Relaxed structures: LaPd3

Films of LaPd3 with (111) faces were cut to different thicknesses. Each has the bulk's composition, and bare surfaces. The in-plane lattice was held at the bulk's, and all atoms relaxed.

The (111) surface of LaPd3 (Pm-3m), 4.8 Å film, relaxed in PBEsol (GPAW):
8
Lattice="5.8792 0 0 -2.9396 5.0915 0 0 0 15.3962" pbc="T T F"
La 2.94 1.697 6.255
Pd 0 1.753 6.643
Pd -1.421 4.215 6.643
Pd 1.421 4.215 6.643
Pd 1.518 0.877 8.753
Pd 4.361 0.877 8.753
Pd 2.94 3.338 8.753
La 0 3.394 9.141

The (111) surface of LaPd3 (Pm-3m), 7.2 Å film, relaxed in PBEsol (GPAW):
12
Lattice="5.8792 0 0 -2.9396 5.0915 0 0 0 17.7923" pbc="T T F"
La 2.94 1.697 6.344
Pd 0 1.656 6.599
Pd -1.505 4.263 6.599
Pd 1.505 4.263 6.599
Pd 1.47 0.849 8.896
Pd 4.409 0.849 8.896
La 0 3.394 8.896
Pd 2.94 3.394 8.896
Pd 2.94 0.041 11.193
Pd 1.505 2.525 11.193
Pd 4.374 2.525 11.193
La 0 0 11.449

The (111) surface of LaPd3 (Pm-3m), 9.6 Å film, relaxed in PBEsol (GPAW):
16
Lattice="5.8792 0 0 -2.9396 5.0915 0 0 0 20.1885" pbc="T T F"
La 2.94 1.697 6.319
Pd 0 1.662 6.617
Pd -1.5 4.261 6.617
Pd 1.5 4.261 6.617
Pd 1.509 0.871 8.876
Pd 4.37 0.871 8.876
Pd 2.94 3.349 8.876
La 0 3.394 8.935
La 0 0 11.254
Pd 2.94 0.045 11.313
Pd 1.509 2.523 11.313
Pd 4.37 2.523 11.313
Pd 0 1.733 13.572
Pd -1.439 4.225 13.572
Pd 1.439 4.225 13.572
La 2.94 1.697 13.869
